Crystal record: Mg3Zn2Cu (Cmmm)

This crystal was built from Mg3Ir2Cu (Cmmm) by replacing Ir by Au, then replacing Au by Zn.

Structure relaxed by r2SCAN in our DFT code. Relaxed separately: the hybrid HSE06 (our DFT code) and the machine-learned potential PET-OMat-S.

Computing times, on virtual CPUs of a shared AMD EPYC server
Method | k-points | One run
r2SCAN (our DFT code) | 8×8×11 | 65 s on 1 CPU
v2-sregTM (VASP) | 8×8×11 | not given
r2SCAN+rVV10 (our DFT code) | 8×8×11 | 35 s on 1 CPU
HSE06 (our DFT code) | 7×7×9 | 36 s on 6 CPUs
PET-OMat-S | n/a | under 1 s on 1 CPU
One run is the wall time to compute the 6-atom cell from scratch, at fixed geometry with those k-points, plus any analysis of its bands, orbitals and charges, which differs between methods.

HSE06 tends to make a metal's bands too wide and its moments too large, so a GGA is often nearer to measurement. The density of states is a broadened average over interpolated bands, and can be 20% or more from the value at the Fermi level itself.

Property | r2SCAN | HSE06 | PET-OMat-S
Formation energy (eV/atom) | −0.065 | −0.076 | −0.089
Volume per atom (Å³) | 16.54 | 17.19 | 16.99
Density of states at E_F (states/eV per atom) | 0.27 | 0.25 | n/a
Highest phonon at Γ (cm⁻¹) | 275 | 256 | 256

It has no band gap in r2SCAN. It has none in HSE06 either.

At 0 K, r2SCAN finds no imaginary vibration at the zone centre, though PBEsol in our DFT code finds it unstable against strain.

data_Mg3Zn2Cu
_symmetry_space_group_name_H-M 'Cmmm'
_symmetry_Int_Tables_number 65
_cell_length_a 4.51
_cell_length_b 13.491
_cell_length_c 3.262
_cell_angle_alpha 90
_cell_angle_beta 90
_cell_angle_gamma 90
loop_
_atom_site_label
_atom_site_fract_x
_atom_site_fract_y
_atom_site_fract_z
Mg1 0 0 0
Mg2 0 0.3392 0
Cu1 0 0.5 0.5
Zn1 0 0.169 0.5